Relaxed structures: Hf2ZrS4Te2

One point defect at a time was put into Hf2ZrS4Te2: Te-on-S antisite (next to 3 Hf); Te vacancy. The perfect cell has 36 atoms. Its lattice was held, and the atoms relaxed.

Hf2ZrS4Te2 (P-3m1), relaxed in r2SCAN+D3(BJ):
{"group": "P-3m1", "cell": {"a": 3.743, "c": 18.604}, "sites": [["Hf", "2c", 0, 0, 0.3484], ["S", "2d", "1/3", "2/3", 0.5811], ["S", "2d", "1/3", "2/3", 0.9239], ["Te", "2d", "1/3", "2/3", 0.2465], ["Zr", "1a", 0, 0, 0]]}

Hf2ZrS4Te2 (P-3m1), relaxed in rVV10:
{"group": "P-3m1", "cell": {"a": 3.781, "c": 18.567}, "sites": [["Hf", "2c", 0, 0, 0.349], ["S", "2d", "1/3", "2/3", 0.0772], ["S", "2d", "1/3", "2/3", 0.4204], ["Te", "2d", "1/3", "2/3", 0.7552], ["Zr", "1a", 0, 0, 0]]}

Hf2ZrS4Te2 (P-3m1), relaxed in r2SCAN+D3(BJ)-ATM:
{"group": "P-3m1", "cell": {"a": 3.748, "c": 18.732}, "sites": [["Hf", "2c", 0, 0, 0.3482], ["S", "2d", "1/3", "2/3", 0.5818], ["S", "2d", "1/3", "2/3", 0.9245], ["Te", "2d", "1/3", "2/3", 0.247], ["Zr", "1a", 0, 0, 0]]}

A neutral Te-on-S antisite (next to 3 Hf) in Hf2ZrS4Te2 (P-3m1), 36-atom cell, relaxed in r2SCAN+D3(BJ):
{"group": "P3m1", "cell": {"a": 7.486, "c": 18.604}, "sites": [["Hf", "1c", "2/3", "1/3", 0.3434], ["Hf", "1c", "2/3", "1/3", 0.6566], ["Hf", "3d", 0.167, 0.3341, 0.344], ["Hf", "3d", 0.1706, 0.3412, 0.6586], ["S", "1a", 0, 0, 0.9248], ["S", "1b", "1/3", "2/3", 0.0764], ["S", "1b", "1/3", "2/3", 0.4152], ["S", "3d", 0, 0.5, 0.9247], ["S", "3d", 0.3335, 0.1667, 0.0764], ["S", "3d", 0.3347, 0.1673, 0.4139], ["S", "3d", 0.5001, 0.0003, 0.5866], ["Te", "1a", 0, 0, 0.2425], ["Te", "1a", 0, 0, 0.5634], ["Te", "1b", "1/3", "2/3", 0.7614], ["Te", "3d", 0.0005, 0.5003, 0.2421], ["Te", "3d", 0.3324, 0.1662, 0.7585], ["Zr", "1c", "2/3", "1/3", 0.0004], ["Zr", "3d", 0.1666, 0.3332, 0.0005]]}

A neutral Te-on-S antisite (next to 3 Hf) in Hf2ZrS4Te2 (P-3m1), 36-atom cell, relaxed in rVV10:
{"group": "P3m1", "cell": {"a": 7.561, "c": 18.567}, "sites": [["Hf", "1c", "2/3", "1/3", 0.344], ["Hf", "1c", "2/3", "1/3", 0.6555], ["Hf", "3d", 0.1672, 0.3343, 0.3445], ["Hf", "3d", 0.1709, 0.3417, 0.658], ["S", "1a", 0, 0, 0.9237], ["S", "1b", "1/3", "2/3", 0.0776], ["S", "1b", "1/3", "2/3", 0.4169], ["S", "3d", 0.3334, 0.1667, 0.0777], ["S", "3d", 0.3348, 0.1674, 0.4154], ["S", "3d", 0.5, 0, 0.9236], ["S", "3d", 0.5001, 0.0002, 0.5848], ["Te", "1a", 0, 0, 0.2409], ["Te", "1a", 0, 0, 0.5617], ["Te", "1b", "1/3", "2/3", 0.7635], ["Te", "3d", 0.0005, 0.5003, 0.2404], ["Te", "3d", 0.3326, 0.1663, 0.7602], ["Zr", "1c", "2/3", "1/3", 0.0006], ["Zr", "3d", 0.1666, 0.3332, 0.0007]]}

A neutral Te-on-S antisite (next to 3 Hf) in Hf2ZrS4Te2 (P-3m1), 36-atom cell, relaxed in r2SCAN+D3(BJ)-ATM:
{"group": "P3m1", "cell": {"a": 7.496, "c": 18.732}, "sites": [["Hf", "1c", "2/3", "1/3", 0.3432], ["Hf", "1c", "2/3", "1/3", 0.657], ["Hf", "3d", 0.167, 0.334, 0.3437], ["Hf", "3d", 0.1705, 0.3411, 0.6589], ["S", "1a", 0, 0, 0.9254], ["S", "1b", "1/3", "2/3", 0.0758], ["S", "1b", "1/3", "2/3", 0.4143], ["S", "3d", 0.0001, 0.5, 0.9252], ["S", "3d", 0.3335, 0.1667, 0.0758], ["S", "3d", 0.3345, 0.1673, 0.4132], ["S", "3d", 0.5002, 0.0004, 0.5874], ["Te", "1a", 0, 0, 0.2429], ["Te", "1a", 0, 0, 0.564], ["Te", "1b", "1/3", "2/3", 0.7609], ["Te", "3d", 0.0005, 0.5002, 0.2425], ["Te", "3d", 0.3323, 0.1661, 0.7581], ["Zr", "1c", "2/3", "1/3", 0.0004], ["Zr", "3d", 0.1666, 0.3332, 0.0005]]}

A neutral Te vacancy in Hf2ZrS4Te2 (P-3m1), 36-atom cell, relaxed in r2SCAN+D3(BJ):
{"group": "P3m1", "cell": {"a": 7.486, "c": 18.604}, "sites": [["Hf", "1a", 0, 0, 0.3463], ["Hf", "1a", 0, 0, 0.6514], ["Hf", "3d", 0, 0.5, 0.6516], ["Hf", "3d", 0.0034, 0.5017, 0.3493], ["S", "1b", "1/3", "2/3", 0.581], ["S", "1b", "1/3", "2/3", 0.9243], ["S", "1c", "2/3", "1/3", 0.0765], ["S", "1c", "2/3", "1/3", 0.4161], ["S", "3d", 0.1654, 0.3308, 0.418], ["S", "3d", 0.1672, 0.3344, 0.077], ["S", "3d", 0.3325, 0.1663, 0.9249], ["S", "3d", 0.3336, 0.1668, 0.5809], ["Te", "1c", "2/3", "1/3", 0.7535], ["Te", "3d", 0.1666, 0.3331, 0.7535], ["Te", "3d", 0.3358, 0.1679, 0.2458], ["Zr", "1a", 0, 0, 0.0014], ["Zr", "3d", 0.0003, 0.5001, 0.0007]]}

A neutral Te vacancy in Hf2ZrS4Te2 (P-3m1), 36-atom cell, relaxed in rVV10:
{"group": "P3m1", "cell": {"a": 7.561, "c": 18.567}, "sites": [["Hf", "1c", "2/3", "1/3", 0.3466], ["Hf", "1c", "2/3", "1/3", 0.6507], ["Hf", "3d", 0.1666, 0.3333, 0.651], ["Hf", "3d", 0.1671, 0.3342, 0.3495], ["S", "1a", 0, 0, 0.5795], ["S", "1a", 0, 0, 0.9235], ["S", "1b", "1/3", "2/3", 0.078], ["S", "1b", "1/3", "2/3", 0.4178], ["S", "3d", 0.0003, 0.5001, 0.5793], ["S", "3d", 0.3323, 0.1661, 0.0784], ["S", "3d", 0.3334, 0.1667, 0.4187], ["S", "3d", 0.5003, 0.0007, 0.9241], ["Te", "1b", "1/3", "2/3", 0.7552], ["Te", "3d", 0.0019, 0.501, 0.2437], ["Te", "3d", 0.3336, 0.1668, 0.7551], ["Zr", "1c", "2/3", "1/3", 0.0015], ["Zr", "3d", 0.1665, 0.3329, 0.0011]]}

A neutral Te vacancy in Hf2ZrS4Te2 (P-3m1), 36-atom cell, relaxed in r2SCAN+D3(BJ)-ATM:
{"group": "P3m1", "cell": {"a": 7.496, "c": 18.732}, "sites": [["Hf", "1c", "2/3", "1/3", 0.3462], ["Hf", "1c", "2/3", "1/3", 0.6515], ["Hf", "3d", 0.165, 0.33, 0.3493], ["Hf", "3d", 0.1667, 0.3333, 0.6517], ["S", "1a", 0, 0, 0.5817], ["S", "1a", 0, 0, 0.9249], ["S", "1b", "1/3", "2/3", 0.0759], ["S", "1b", "1/3", "2/3", 0.4156], ["S", "3d", 0.0002, 0.5001, 0.5816], ["S", "3d", 0.3324, 0.1662, 0.0763], ["S", "3d", 0.3359, 0.1679, 0.4174], ["S", "3d", 0.5003, 0.0007, 0.9254], ["Te", "1b", "1/3", "2/3", 0.7529], ["Te", "3d", 0.0025, 0.5013, 0.2465], ["Te", "3d", 0.3335, 0.1668, 0.7529], ["Zr", "1c", "2/3", "1/3", 0.0012], ["Zr", "3d", 0.1665, 0.3331, 0.0007]]}
